Relaxed structures: Nb2O5

Films of Nb2O5 with (010) faces were cut to different thicknesses. Each has the bulk's composition, and bare surfaces. The in-plane lattice was held at the bulk's, and all atoms relaxed.

The (010) surface of Nb2O5 (Pmmn), 6.4 Å film, relaxed in r2SCAN:
7
Lattice="3.9764 0 0 0 3.8223 0 0 0 17.7642" pbc="T T F"
O 0.021 1.911 6.583
O 2.019 0 6.7
Nb 0.239 0 7.001
O 0.156 0 8.882
Nb 0.239 0 10.764
O 2.019 0 11.065
O 0.021 1.911 11.182

The (010) surface of Nb2O5 (Pmmn), 6.4 Å film, relaxed in r2SCAN+D3(BJ):
7
Lattice="3.963 0 0 0 3.8156 0 0 0 17.7642" pbc="T T F"
O 0.022 1.908 6.581
O 2.017 0 6.699
Nb 0.234 0 7.002
O 0.153 0 8.882
Nb 0.234 0 10.762
O 2.017 0 11.065
O 0.022 1.908 11.184

The (010) surface of Nb2O5 (Pmmn), 12.9 Å film, relaxed in r2SCAN:
14
Lattice="3.9764 0 0 0 3.8223 0 0 0 24.2099" pbc="T T F"
O 3.848 1.911 6.599
O 1.874 0 6.666
Nb 0.098 0 6.994
O 0.037 0 8.878
Nb 0.273 0 10.766
O 2.048 0 10.792
O 0.023 1.911 11.27
O 3.953 0 12.94
O 1.929 1.911 13.417
Nb 3.704 1.911 13.444
O 3.94 1.911 15.332
Nb 3.878 1.911 17.216
O 2.103 1.911 17.544
O 0.129 0 17.611

The (010) surface of Nb2O5 (Pmmn), 12.9 Å film, relaxed in r2SCAN+D3(BJ):
14
Lattice="3.963 0 0 0 3.8156 0 0 0 24.2099" pbc="T T F"
O 3.84 1.908 6.601
O 1.876 0 6.67
Nb 0.097 0 6.999
O 0.037 0 8.88
Nb 0.268 0 10.766
O 2.045 0 10.795
O 0.022 1.908 11.271
O 3.941 0 12.939
O 1.918 1.908 13.415
Nb 3.695 1.908 13.443
O 3.926 1.908 15.33
Nb 3.866 1.908 17.211
O 2.087 1.908 17.54
O 0.123 0 17.609

The (010) surface of Nb2O5 (Pmmn), 19.3 Å film, relaxed in r2SCAN:
21
Lattice="3.9764 0 0 0 3.8223 0 0 0 30.6557" pbc="T T F"
O 3.898 1.911 6.592
O 1.924 0 6.659
Nb 0.149 0 6.987
O 0.086 0 8.87
Nb 0.32 0 10.758
O 2.095 0 10.787
O 0.07 1.911 11.26
O 0.024 0 12.938
O 1.973 1.911 13.404
Nb 3.749 1.911 13.437
O 3.973 1.911 15.328
Nb 3.749 1.911 17.219
O 1.973 1.911 17.252
O 0.024 0 17.718
O 0.07 1.911 19.396
Nb 0.32 0 19.898
O 2.095 0 19.869
O 0.086 0 21.785
Nb 0.149 0 23.669
O 1.924 0 23.997
O 3.898 1.911 24.064

The (010) surface of Nb2O5 (Pmmn), 19.3 Å film, relaxed in r2SCAN+D3(BJ):
21
Lattice="3.963 0 0 0 3.8156 0 0 0 30.6557" pbc="T T F"
O 3.888 1.908 6.597
O 1.925 0 6.668
Nb 0.145 0 6.995
O 0.085 0 8.877
Nb 0.315 0 10.763
O 2.091 0 10.793
O 0.068 1.908 11.264
O 0.024 0 12.941
O 1.961 1.908 13.406
Nb 3.738 1.908 13.44
O 3.96 1.908 15.328
O 1.961 1.908 17.249
Nb 3.738 1.908 17.216
O 0.024 0 17.714
O 0.068 1.908 19.392
Nb 0.315 0 19.893
O 2.091 0 19.863
O 0.085 0 21.779
Nb 0.145 0 23.66
O 1.925 0 23.988
O 3.888 1.908 24.059
